Relaxed structures: BaSr2Pd2

Films of BaSr2Pd2 with (100) faces were cut to different thicknesses. Each has the bulk's composition, and bare surfaces. Indices refer to the conventional cell of the ordered crystal (Cmc21). The in-plane lattice was held at the bulk's, and all atoms relaxed.

The (100) surface of BaSr2Pd2 (Cmc21), 4.5 Å film, relaxed in r2SCAN:
20
Lattice="6.4093 0 0 0 23.6914 0 0 0 15.2353" pbc="T T F"
Ba 2.327 10.162 5.75
Ba 5.531 13.53 5.75
Sr 4.684 1.398 6.009
Sr 1.48 22.293 6.009
Pd 5.41 10.879 7.374
Pd 2.206 12.812 7.374
Pd 5.185 4 7.575
Sr 1.993 4.315 7.566
Sr 5.198 19.376 7.566
Pd 1.981 19.691 7.575
Sr 5.198 7.53 7.669
Pd 1.981 7.846 7.661
Pd 5.185 15.846 7.661
Sr 1.993 16.161 7.669
Pd 2.206 0.966 7.861
Pd 5.41 22.725 7.861
Sr 1.48 10.447 9.227
Sr 4.684 13.244 9.227
Ba 5.531 1.684 9.485
Ba 2.327 22.007 9.485

The (100) surface of BaSr2Pd2 (Cmc21), 4.5 Å film, relaxed in PBEsol:
20
Lattice="6.2868 0 0 0 23.2923 0 0 0 15.2353" pbc="T T F"
Ba 2.228 10.001 5.771
Ba 5.372 13.291 5.771
Sr 4.664 1.391 6.001
Sr 1.52 21.902 6.001
Pd 5.312 10.724 7.397
Pd 2.169 12.568 7.397
Pd 5.077 3.93 7.586
Sr 1.945 4.23 7.569
Pd 1.933 7.716 7.65
Pd 5.077 15.576 7.65
Sr 5.088 19.062 7.569
Pd 1.933 19.362 7.586
Sr 5.088 7.416 7.666
Sr 1.945 15.876 7.666
Pd 2.169 0.922 7.839
Pd 5.312 22.37 7.839
Sr 1.52 10.255 9.235
Sr 4.664 13.037 9.235
Ba 5.372 1.645 9.464
Ba 2.228 21.647 9.464

The (100) surface of BaSr2Pd2 (Cmc21), 6.7 Å film, relaxed in r2SCAN:
30
Lattice="6.4093 0 0 0 23.6914 0 0 0 17.4707" pbc="T T F"
Ba 3.366 9.242 6.239
Ba 0.161 14.449 6.239
Sr 3.337 1.678 6.365
Sr 0.133 22.013 6.365
Sr 1.519 5.426 6.583
Sr 4.723 18.265 6.583
Pd 0.153 8.223 6.711
Pd 3.358 15.468 6.711
Pd 4.806 4.213 6.774
Pd 1.602 19.478 6.774
Ba 6.372 2.379 8.735
Pd 2.994 3.638 8.735
Sr 4.861 6.53 8.735
Pd 1.951 7.74 8.735
Sr 0.238 10.372 8.735
Sr 3.442 13.32 8.735
Pd 5.155 15.951 8.735
Sr 1.657 17.162 8.735
Pd 6.199 20.053 8.735
Ba 3.167 21.312 8.735
Pd 4.806 4.213 10.697
Pd 1.602 19.478 10.697
Pd 0.153 8.223 10.76
Pd 3.358 15.468 10.76
Sr 1.519 5.426 10.887
Sr 4.723 18.265 10.887
Sr 3.337 1.678 11.106
Sr 0.133 22.013 11.106
Ba 3.366 9.242 11.232
Ba 0.161 14.449 11.232

The (100) surface of BaSr2Pd2 (Cmc21), 6.7 Å film, relaxed in PBEsol:
30
Lattice="6.2868 0 0 0 23.2923 0 0 0 17.4707" pbc="T T F"
Ba 3.304 9.066 6.287
Ba 0.161 14.226 6.287
Sr 3.258 1.617 6.414
Sr 0.114 21.675 6.414
Sr 1.5 5.325 6.589
Sr 4.644 17.968 6.589
Pd 0.138 8.107 6.732
Pd 3.281 15.185 6.732
Pd 4.73 4.116 6.788
Pd 1.587 19.176 6.788
Ba 6.251 2.342 8.735
Pd 2.931 3.559 8.735
Sr 4.783 6.407 8.735
Pd 1.909 7.606 8.735
Sr 0.224 10.225 8.735
Sr 3.367 13.067 8.735
Pd 5.053 15.686 8.735
Sr 1.64 16.885 8.735
Pd 6.074 19.733 8.735
Ba 3.108 20.95 8.735
Pd 4.73 4.116 10.683
Pd 0.138 8.107 10.739
Pd 3.281 15.185 10.739
Pd 1.587 19.176 10.683
Sr 1.5 5.325 10.882
Sr 4.644 17.968 10.882
Sr 3.258 1.617 11.057
Sr 0.114 21.675 11.057
Ba 3.304 9.066 11.184
Ba 0.161 14.226 11.184
